Crystal record: NiPb2 (Pnnm)

NiPb2 was derived from NiSb2 (Pnnm) by replacing Sb by Pb.

Structure relaxed by PBE in the program VASP. Relaxed separately: the machine-learned potential PET-OMat-S.

Computing times, on virtual CPUs of a shared server
Method | k-points | One run
PBE (VASP) | 7×6×10 | 3 min on 1 CPU
SCAN (VASP) | 7×6×10 | 5 min on 8 CPUs
PET-OMat-S | n/a | under 1 s on 1 CPU
One run is the wall time to compute the 6-atom cell from scratch, at fixed geometry with those k-points, plus any analysis of its bands, orbitals and charges, which differs between methods.

The cell's proportions changed by 28% as it relaxed. PBE: This metal's shear constants change too much with the k-mesh or smearing to give. The properties listed below are for a state with no moment on Ni. The plasma energy is the unscreened one, from the bands' slopes on the Fermi surface, which was sampled on a fine grid of its own, and not on the k-mesh. It is not the plasmon's energy, which is shifted by transitions between bands. Among metals that have been measured, Drude fits to optical data mostly come within 10% of such values for simple and noble metals. They are up to about 40% lower for transition metals and their compounds, and lower still for strongly correlated ones. The mean over directions is a root mean square. Spin-orbit coupling can matter with Pb: in tests on metals with 5d elements, it lowered the plasma energy by 5% typically and 17% at most. The product ρλ of resistivity and mean free path follows from the Fermi surface alone, which was sampled on a fine grid of its own, and not on the k-mesh. It assumes one mean free path λ for all electrons, and gives neither ρ nor λ by itself. The smaller it is, the less resistivity a thin film's or wire's surfaces add. As a guide to real films it is rough: among metals that have been measured, fits to resistivity against thickness match it for some, and are larger for most, at times tenfold. The mean over directions is a harmonic one. Spin-orbit coupling can matter with Pb: in tests on W and Pt, it raised ρλ by 10 to 25%.

data_NiPb2
_symmetry_space_group_name_H-M 'Pnnm'
_symmetry_Int_Tables_number 58
_cell_length_a 6.241
_cell_length_b 6.444
_cell_length_c 3.64
_cell_angle_alpha 90
_cell_angle_beta 90
_cell_angle_gamma 90
loop_
_atom_site_label
_atom_site_fract_x
_atom_site_fract_y
_atom_site_fract_z
Ni1 0 0 0
Pb1 0.2327 0.3426 0

Formation energy (eV/atom): PBE gives 0.083, PET-OMat-S gives 0.079
Volume per atom (Å³): PBE gives 24.40, PET-OMat-S gives 24.13
Drude plasma energy (mean over directions), in eV: PBE gives 5.13
Resistivity times mean free path, ρλ (mean over directions), in 10⁻¹⁶ Ω m²: PBE gives 12.7

It has no band gap in PBE, and the states at the Fermi level are mainly Ni d and Pb p. Local-orbital revPBE in the program SIESTA disagrees on the formation energy, giving 0.211 eV/atom.

At 0 K, PBE finds no imaginary vibration at the zone centre, though PET-OMat-S finds a vibration that is very soft or unstable. In PBE it is unstable against its elements.